Relaxed structures: MgScB4

In MgScB4, one Mg atom in 4 was replaced by Li, Cu or In. All runs used one cell of 24 atoms, in which the atoms and the lattice relaxed.

Li substituting for Mg in MgScB4 (Pmmm), 1 in 4, relaxed in PBEsol (VASP):
{"group": "Fmmm", "cell": {"a": 7.007, "b": 10.583, "c": 12.384}, "sites": [["B", "16k", 0.25, 0.1648, 0.25], ["B", "16o", 0.249, 0.1646, 0.5], ["B", "32p", 0.2495, 0.0822, 0.3756], ["Li", "4a", 0, 0, 0], ["Mg", "4b", 0, 0, 0.5], ["Mg", "8i", 0, 0, 0.2483], ["Sc", "16m", 0, 0.248, 0.1243]]}

Cu substituting for Mg in MgScB4 (Pmmm), 1 in 4, relaxed in PBEsol (VASP):
{"group": "Fmmm", "cell": {"a": 6.968, "b": 10.573, "c": 12.367}, "sites": [["B", "16k", 0.25, 0.1647, 0.25], ["B", "16o", 0.2474, 0.1651, 0.5], ["B", "32p", 0.2494, 0.0821, 0.3757], ["Cu", "4a", 0, 0, 0], ["Mg", "4b", 0, 0, 0.5], ["Mg", "8i", 0, 0, 0.2483], ["Sc", "16m", 0, 0.2474, 0.1244]]}

In substituting for Mg in MgScB4 (Pmmm), 1 in 4, relaxed in PBEsol (VASP):
{"group": "Fmmm", "cell": {"a": 7.041, "b": 10.669, "c": 12.484}, "sites": [["B", "16k", 0.25, 0.1657, 0.25], ["B", "16o", 0.2429, 0.1672, 0.5], ["B", "32p", 0.2438, 0.0832, 0.3738], ["In", "4a", 0, 0, 0], ["Mg", "4b", 0, 0, 0.5], ["Mg", "8i", 0, 0, 0.2503], ["Sc", "16m", 0, 0.2489, 0.1256]]}
